Relaxed structures: RuCoNi2Ge4

Biaxial strain was applied to RuCoNi2Ge4 in the (001) plane. Positive strain is tensile. Indices refer to the conventional cell of the ordered crystal (Pm). The atoms and the rest of the lattice relaxed, so that the only stress is the imposed one.

RuCoNi2Ge4 (Pm), relaxed in r2SCAN:
{"group": "Pm", "cell": {"a": 8.216, "b": 3.236, "c": 8.246, "beta": 96.91}, "sites": [["Co", "1b", 0.3983, 0.5, 0.5993], ["Co", "1b", 0.5971, 0.5, 0.8969], ["Ge", "1a", 0.3097, 0, 0.3911], ["Ge", "1a", 0.3826, 0, 0.8055], ["Ge", "1a", 0.8015, 0, 0.8869], ["Ge", "1a", 0.8844, 0, 0.3104], ["Ge", "1b", 0.1239, 0.5, 0.6821], ["Ge", "1b", 0.1918, 0.5, 0.1226], ["Ge", "1b", 0.6196, 0.5, 0.1777], ["Ge", "1b", 0.6874, 0.5, 0.6271], ["Ni", "1a", 0.403, 0, 0.098], ["Ni", "1a", 0.9035, 0, 0.5993], ["Ni", "1b", 0.0976, 0.5, 0.3965], ["Ni", "1b", 0.9024, 0.5, 0.1], ["Ru", "1a", 0.0947, 0, 0.9045], ["Ru", "1a", 0.6025, 0, 0.4021]]}

RuCoNi2Ge4 (Pm), -1.5% biaxial strain in the (001) plane, relaxed in PBEsol:
{"group": "Pm", "cell": {"a": 8.093, "b": 3.128, "c": 8.34, "beta": 95.11}, "sites": [["Co", "1b", 0.3999, 0.5, 0.5957], ["Co", "1b", 0.5926, 0.5, 0.9002], ["Ge", "1a", 0.3082, 0, 0.3887], ["Ge", "1a", 0.3839, 0, 0.8063], ["Ge", "1a", 0.8017, 0, 0.8858], ["Ge", "1a", 0.8838, 0, 0.3085], ["Ge", "1b", 0.1252, 0.5, 0.6819], ["Ge", "1b", 0.1904, 0.5, 0.1254], ["Ge", "1b", 0.62, 0.5, 0.1783], ["Ge", "1b", 0.6883, 0.5, 0.6296], ["Ni", "1a", 0.4058, 0, 0.0942], ["Ni", "1a", 0.9081, 0, 0.5957], ["Ni", "1b", 0.0932, 0.5, 0.4013], ["Ni", "1b", 0.9009, 0.5, 0.0958], ["Ru", "1a", 0.0955, 0, 0.9063], ["Ru", "1a", 0.6025, 0, 0.4063]]}

RuCoNi2Ge4 (Pm), +1.5% biaxial strain in the (001) plane, relaxed in PBEsol:
{"group": "Pm", "cell": {"a": 8.179, "b": 3.223, "c": 8.34, "beta": 96.49}, "sites": [["Co", "1b", 0.598, 0.5, 0.4], ["Co", "1b", 0.8963, 0.5, 0.5959], ["Ge", "1a", 0.3107, 0, 0.8828], ["Ge", "1a", 0.3914, 0, 0.3099], ["Ge", "1a", 0.8066, 0, 0.3832], ["Ge", "1a", 0.8885, 0, 0.8025], ["Ge", "1b", 0.1223, 0.5, 0.1918], ["Ge", "1b", 0.1773, 0.5, 0.6199], ["Ge", "1b", 0.6271, 0.5, 0.6871], ["Ge", "1b", 0.681, 0.5, 0.1247], ["Ni", "1a", 0.0982, 0, 0.4036], ["Ni", "1a", 0.5997, 0, 0.9041], ["Ni", "1b", 0.0991, 0.5, 0.904], ["Ni", "1b", 0.3957, 0.5, 0.0958], ["Ru", "1a", 0.4033, 0, 0.601], ["Ru", "1a", 0.9047, 0, 0.0935]]}

RuCoNi2Ge4 (Pm), +3% biaxial strain in the (001) plane, relaxed in PBEsol:
{"group": "Pm", "cell": {"a": 8.113, "b": 3.27, "c": 8.464, "beta": 97.37}, "sites": [["Co", "1b", 0.5991, 0.5, 0.3997], ["Co", "1b", 0.8944, 0.5, 0.598], ["Ge", "1a", 0.3117, 0, 0.8829], ["Ge", "1a", 0.3923, 0, 0.3116], ["Ge", "1a", 0.8067, 0, 0.383], ["Ge", "1a", 0.8901, 0, 0.8031], ["Ge", "1b", 0.1205, 0.5, 0.1923], ["Ge", "1b", 0.177, 0.5, 0.6192], ["Ge", "1b", 0.626, 0.5, 0.6864], ["Ge", "1b", 0.6805, 0.5, 0.124], ["Ni", "1a", 0.1002, 0, 0.4017], ["Ni", "1a", 0.6024, 0, 0.9012], ["Ni", "1b", 0.1009, 0.5, 0.9053], ["Ni", "1b", 0.3928, 0.5, 0.0981], ["Ru", "1a", 0.4018, 0, 0.6008], ["Ru", "1a", 0.9036, 0, 0.0929]]}

RuCoNi2Ge4 (Pm), +3% biaxial strain in the (001) plane, relaxed in r2SCAN:
{"group": "Pm", "cell": {"a": 8.118, "b": 3.333, "c": 8.464, "beta": 98.39}, "sites": [["Co", "1b", 0.6014, 0.5, 0.3978], ["Co", "1b", 0.8935, 0.5, 0.6019], ["Ge", "1a", 0.3129, 0, 0.8845], ["Ge", "1a", 0.392, 0, 0.313], ["Ge", "1a", 0.8061, 0, 0.382], ["Ge", "1a", 0.8895, 0, 0.8031], ["Ge", "1b", 0.119, 0.5, 0.192], ["Ge", "1b", 0.1772, 0.5, 0.6178], ["Ge", "1b", 0.6249, 0.5, 0.6859], ["Ge", "1b", 0.6807, 0.5, 0.1229], ["Ni", "1a", 0.1015, 0, 0.3989], ["Ni", "1a", 0.6046, 0, 0.8977], ["Ni", "1b", 0.1038, 0.5, 0.9041], ["Ni", "1b", 0.391, 0.5, 0.1024], ["Ru", "1a", 0.3997, 0, 0.6022], ["Ru", "1a", 0.9021, 0, 0.0937]]}

RuCoNi2Ge4 (Pm), +3% biaxial strain in the (001) plane, other dimensions held, relaxed in PBEsol:
{"group": "Pm", "cell": {"a": 8.256, "b": 3.27, "c": 8.463, "beta": 95.93}, "sites": [["Co", "1b", 0.599, 0.5, 0.4005], ["Co", "1b", 0.8961, 0.5, 0.5972], ["Ge", "1a", 0.3111, 0, 0.8835], ["Ge", "1a", 0.3929, 0, 0.3113], ["Ge", "1a", 0.8068, 0, 0.384], ["Ge", "1a", 0.8894, 0, 0.8032], ["Ge", "1b", 0.1202, 0.5, 0.1907], ["Ge", "1b", 0.1771, 0.5, 0.6182], ["Ge", "1b", 0.6255, 0.5, 0.6863], ["Ge", "1b", 0.6814, 0.5, 0.124], ["Ni", "1a", 0.0981, 0, 0.4025], ["Ni", "1a", 0.5998, 0, 0.9033], ["Ni", "1b", 0.0999, 0.5, 0.9044], ["Ni", "1b", 0.396, 0.5, 0.0974], ["Ru", "1a", 0.4027, 0, 0.6009], ["Ru", "1a", 0.9042, 0, 0.0927]]}
